Relaxed structures: Hf3TiO8

In Hf3TiO8, one Hf atom in 6 (4-fold site) was replaced by Zr, La or Ta. All runs used one cell of 24 atoms, in which the atoms and the lattice relaxed.

Hf3TiO8 (Fmm2), relaxed in PBEsol (VASP):
{"group": "Fmm2", "cell": {"a": 7.049, "b": 7.049, "c": 10.294}, "sites": [["Hf", "4a", 0, 0, 0.5], ["Hf", "8b", 0.25, 0.25, 0.25], ["O", "8c", 0, 0.2095, 0.6554], ["O", "8c", 0, 0.2247, 0.9063], ["O", "8d", 0.2096, 0, 0.3446], ["O", "8d", 0.2247, 0, 0.0937], ["Ti", "4a", 0, 0, 0]]}

Zr substituting for Hf (4-fold site) in Hf3TiO8 (Fmm2), 1 in 6, relaxed in PBEsol (VASP):
24
Lattice="2.4909 2.4914 5.1536 -2.4909 -2.4914 5.1536 5.0002 -5.0012 0" pbc="T T T"
Hf 2.504 -2.503 0.002
O 3.54 -3.541 1.606
O 1.45 -1.468 1.597
Hf 2.505 -4.997 2.578
Hf 0.005 -2.496 2.588
Zr 2.495 -0.005 2.577
O 3.957 -6.043 3.548
O 1.052 -3.95 3.548
O 6.041 -3.945 3.561
O 3.95 -1.066 3.561
O 3.62 -3.633 4.188
O 1.363 -1.383 4.193
Ti 2.504 -2.501 5.143
Hf 4.996 -4.999 5.155
O 3.616 -6.369 6.115
O 1.393 -3.624 6.115
O 6.37 -3.617 6.117
O 3.621 -1.393 6.117
O 3.96 -3.961 6.76
O 1.05 -1.033 6.751
Hf 2.505 -4.997 7.727
O 3.88 -3.869 9.342
O 1.137 -1.118 9.347
Ti 4.997 -5.001 10.297

La substituting for Hf (4-fold site) in Hf3TiO8 (Fmm2), 1 in 6, spin-polarized, relaxed in PBEsol (VASP):
24
Lattice="2.4336 2.4916 5.2229 -2.4336 -2.4916 5.2229 5.208 -5.3238 0" pbc="T T T"
Hf 2.628 -2.705 0.03
O 1.401 -1.88 1.499
O 3.634 -3.603 1.71
Hf 5.123 -2.747 2.742
Hf 0.085 -2.577 2.838
O 4.199 -6.339 3.556
O 1.18 -4.138 3.556
O 6.202 -4.113 3.756
O 4.044 -1.381 3.756
O 3.713 -3.988 4.248
O 1.345 -1.502 4.276
Ti 2.644 -2.677 5.06
Hf 5.184 -5.281 5.253
O 3.818 -6.741 6.108
O 1.56 -3.736 6.108
O 6.39 -3.59 6.183
O 3.856 -1.904 6.183
O 1.203 -0.782 6.722
O 4.178 -4.383 6.933
La 0.085 -2.577 7.748
Hf 5.123 -2.747 7.833
O 4.099 -3.998 9.471
O 1.259 -1.16 9.499
Ti 5.168 -5.309 10.283

Ta substituting for Hf (4-fold site) in Hf3TiO8 (Fmm2), 1 in 6, spin-polarized, relaxed in PBEsol (VASP):
24
Lattice="2.6214 2.6583 5.1675 -2.6214 -2.6583 5.1675 4.6794 -4.7534 0" pbc="T T T"
Ti 4.653 -4.755 0.244
O 3.459 -3.46 1.566
O 1.269 -1.264 1.63
Hf 4.82 -2.236 2.644
Hf -0.141 -2.517 2.716
O 3.535 -5.65 3.54
O 0.863 -4.138 3.54
O 3.757 -0.591 3.496
O 1.205 0.873 3.496
O 3.638 -3.113 4.238
O 1.08 -1.626 4.277
Hf 4.674 -4.757 5.1
Ti 2.366 -2.375 5.411
O 3.328 -6.093 6.15
O 1.07 -3.695 6.15
O 3.568 -1.01 6.137
O 1.393 1.291 6.137
O 3.56 -3.67 6.733
O 1.07 -1.112 6.797
Ta -0.141 -2.517 7.443
Hf 4.82 -2.236 7.456
O 3.381 -4.017 9.405
O 1.26 -0.75 9.445
Hf 2.345 -2.373 10.268
